Relaxed structures: CaNTe3

In CaNTe3, every N atom was replaced by P or As. Each began in the structure of CaNTe3, and the atoms and the lattice relaxed within its symmetry.

CaPTe3 (R-3), relaxed in PBE+D3(BJ):
{"group": "R-3", "cell": {"a": 7.248, "c": 20.827}, "sites": [["Ca", "6c", 0, 0, 0.1859], ["P", "6c", 0, 0, 0.4458], ["Te", "18f", 0.0144, 0.3895, 0.7422]]}
